Relaxed structures: Zr4IrGa

One point defect at a time was put into Zr4IrGa: Ga vacancy; Zr vacancy; Zr-on-Ir antisite. The perfect cell has 24 atoms. Its lattice was held, and the atoms relaxed.

A neutral Ga vacancy in Zr4IrGa (I422), 24-atom cell, relaxed in r2SCAN:
{"group": "I422", "cell": {"a": 9.428, "c": 10.827}, "sites": [["Ga", "2a", 0, 0, 0], ["Ga", "4d", 0, 0.5, 0.25], ["Ir", "4c", 0, 0.5, 0], ["Ir", "4e", 0, 0, 0.2555], ["Zr", "16k", 0.0845, 0.2441, 0.3702], ["Zr", "16k", 0.0935, 0.2542, 0.8778]]}

A neutral Ga vacancy in Zr4IrGa (I422), 24-atom cell, relaxed in PBEsol:
{"group": "I422", "cell": {"a": 9.359, "c": 10.656}, "sites": [["Ga", "2a", 0, 0, 0], ["Ga", "4d", 0, 0.5, 0.25], ["Ir", "4c", 0, 0.5, 0], ["Ir", "4e", 0, 0, 0.2558], ["Zr", "16k", 0.0854, 0.2443, 0.3718], ["Zr", "16k", 0.0936, 0.253, 0.8775]]}

A neutral Zr vacancy in Zr4IrGa (I422), 24-atom cell, relaxed in r2SCAN:
23
Lattice="-6.6664 0 5.4134 0 6.6664 -5.4134 0 -6.6664 -5.4134" pbc="T T T"
Ga -0.051 0.118 -8.232
Zr -1.168 -2.228 -6.908
Zr -2.226 1.099 -6.793
Ir -0.084 -0.061 -5.418
Ga -3.215 -3.384 -5.302
Ga -3.479 3.304 -5.308
Zr -0.371 -3.704 -4.06
Zr -5.588 -2.255 -4.06
Zr -4.418 0.975 -4.086
Zr -1.088 2.246 -4.06
Zr -2.24 5.612 -4.12
Zr -2.358 -1.084 -4.034
Ga -0.029 -0.146 -2.812
Ir -3.394 3.249 -2.702
Ir -3.394 -3.288 -2.623
Zr -5.637 -4.478 -1.467
Zr -4.455 5.415 -1.46
Zr -2.234 1.107 -1.327
Zr -1.145 -2.304 -1.239
Zr -4.585 -1.122 -1.246
Zr -5.561 2.166 -1.212
Ir -6.621 6.606 -0.084
Zr -4.387 1.093 1.413

A neutral Zr vacancy in Zr4IrGa (I422), 24-atom cell, relaxed in PBEsol:
23
Lattice="-6.6176 0 5.3281 0 6.6176 -5.3281 0 -6.6176 -5.3281" pbc="T T T"
Ga -0.052 0.125 -8.092
Zr -1.134 -2.22 -6.798
Zr -2.233 1.095 -6.684
Ir -0.064 -0.063 -5.345
Ga -3.184 -3.361 -5.228
Zr -0.426 -3.735 -3.996
Zr -5.554 -2.245 -3.996
Zr -2.336 -1.051 -3.995
Zr -4.359 0.973 -3.997
Zr -1.085 2.224 -3.996
Zr -2.248 5.574 -4.038
Ga -0.02 -0.162 -2.767
Ir -3.353 -3.274 -2.59
Ir -3.372 3.245 -2.647
Zr -5.594 -4.461 -1.447
Zr -4.406 5.415 -1.4
Zr -4.511 -1.097 -1.264
Zr -2.214 1.076 -1.308
Zr -1.152 -2.285 -1.217
Zr -5.529 2.175 -1.194
Ga -3.471 -3.329 0.103
Zr -4.352 1.061 1.373
Ir -6.583 -0.044 5.254

A neutral Zr-on-Ir antisite in Zr4IrGa (I422), 24-atom cell, relaxed in r2SCAN:
{"group": "I422", "cell": {"a": 9.428, "c": 10.827}, "sites": [["Ga", "4c", 0, 0.5, 0], ["Ga", "4e", 0, 0, 0.2557], ["Ir", "2b", 0, 0, 0.5], ["Ir", "4d", 0, 0.5, 0.25], ["Zr", "2a", 0, 0, 0], ["Zr", "16k", 0.0911, 0.2499, 0.6223], ["Zr", "16k", 0.0918, 0.2584, 0.1292]]}

A neutral Zr-on-Ir antisite in Zr4IrGa (I422), 24-atom cell, relaxed in PBEsol:
{"group": "I422", "cell": {"a": 9.359, "c": 10.656}, "sites": [["Ga", "4c", 0, 0.5, 0], ["Ga", "4e", 0, 0, 0.2558], ["Ir", "2b", 0, 0, 0.5], ["Ir", "4d", 0, 0.5, 0.25], ["Zr", "2a", 0, 0, 0], ["Zr", "16k", 0.0918, 0.2574, 0.129], ["Zr", "16k", 0.0919, 0.2499, 0.6225]]}
